Relaxed structures: SrB6

Films of SrB6 with (110) faces were cut to different thicknesses. Each has the bulk's composition, and bare surfaces. The in-plane lattice was held at the bulk's, and all atoms relaxed.

The (110) surface of SrB6 (Pm-3m), 5.9 Å film, relaxed in PBE (GPAW):
14
Lattice="4.194 0 0 0 5.9312 0 0 0 17.7316" pbc="T T F"
B 2.097 0.816 6.543
B 2.097 5.116 6.543
Sr 0 2.966 7.317
B 0.83 0 7.375
B 3.364 0 7.375
B 2.097 0.839 8.311
B 2.097 5.093 8.311
B 2.097 2.127 9.421
B 2.097 3.804 9.421
Sr 0 0 10.415
B 0.83 2.966 10.356
B 3.364 2.966 10.356
B 2.097 2.15 11.189
B 2.097 3.781 11.189

The (110) surface of SrB6 (Pm-3m), 8.9 Å film, relaxed in PBE (GPAW):
21
Lattice="4.194 0 0 0 5.9312 0 0 0 20.6998" pbc="T T F"
B 2.097 0.813 6.534
B 2.097 5.118 6.534
Sr 0 2.966 7.318
B 0.832 0 7.371
B 3.362 0 7.371
B 2.097 0.848 8.308
B 2.097 5.083 8.308
B 2.097 2.093 9.471
B 2.097 3.838 9.471
Sr 0 0 10.35
B 0.849 2.966 10.35
B 3.345 2.966 10.35
B 2.097 2.093 11.229
B 2.097 3.838 11.229
B 2.097 0.848 12.392
B 2.097 5.083 12.392
B 0.832 0 13.329
B 3.362 0 13.329
Sr 0 2.966 13.382
B 2.097 0.813 14.166
B 2.097 5.118 14.166

The (110) surface of SrB6 (Pm-3m), 11.9 Å film, relaxed in r2SCAN (VASP):
28
Lattice="4.1905 0 0 0 5.9262 0 0 0 23.6681" pbc="T T F"
B 2.095 0.805 6.545
B 2.095 5.121 6.545
Sr 0 2.963 7.339
B 0.83 0 7.378
B 3.36 0 7.378
B 2.095 0.844 8.32
B 2.095 5.082 8.32
B 2.095 2.091 9.474
B 2.095 3.835 9.474
Sr 0 0 10.356
B 0.851 2.963 10.35
B 3.339 2.963 10.35
B 2.095 2.084 11.23
B 2.095 3.842 11.23
B 2.095 0.879 12.438
B 2.095 5.048 12.438
B 0.851 0 13.318
B 3.339 0 13.318
Sr 0 2.963 13.312
B 2.095 0.872 14.194
B 2.095 5.054 14.194
B 2.095 2.119 15.348
B 2.095 3.807 15.348
Sr 0 0 16.33
B 0.83 2.963 16.29
B 3.36 2.963 16.29
B 2.095 2.158 17.123
B 2.095 3.768 17.123
